Trigonal Li2W3O9 from first principles

This crystal was modelled from Na2W3O9 (P-3m1) by replacing Na by Li.

Structure relaxed by PBEsol in the program VASP. Relaxed separately: the machine-learned potential PET-OMAD-S.

Computing times, on virtual CPUs of a shared server
Method | k-points | One run
PBEsol (VASP) | 6×6×5 | 3.4 min on 1 CPU
PET-OMAD-S | n/a | under 1 s on 1 CPU
One run is the wall time to compute the 14-atom cell from scratch, at fixed geometry with those k-points, plus any analysis of its bands, orbitals and charges, which differs between methods.

A machine-learned potential finds that this structure, once disturbed, distorts and gains at least 37 meV per atom. The density of states is a broadened average over interpolated bands, and can be 20% or more from the value at the Fermi level itself.

The crystal is trigonal (P-3m1). Its primitive cell in fractional coordinates:
a, b, c = 5.412, 5.412, 6.747 Å; α, β, γ = 90°, 90°, 120°
O 0.8329 0.1671 0.665
O 0.5 0.5 0
O 0.1671 0.8329 0.335
O 0.6659 0.8329 0.335
O 0.3341 0.1671 0.665
O 0 0.5 0
O 0.8329 0.6659 0.665
O 0.5 0 0
O 0.1671 0.3341 0.335
Li 0.6667 0.3333 0.2297
Li 0.3333 0.6667 0.7703
W 0 0 0.5
W 0.6667 0.3333 0.8263
W 0.3333 0.6667 0.1737

Property | PBEsol | PET-OMAD-S
Formation energy (eV/atom) | −2.210 | n/a
Volume per atom (Å³) | 12.22 | 12.23
Density of states within 0.4 eV of E_F (states/eV per atom) | 0.16 | n/a

It has no band gap in PBEsol, and the states at the Fermi level are mainly W d and O p.

At 0 K, PET-OMAD-S finds it unstable, with imaginary vibration at the zone centre (down to 86i cm⁻¹).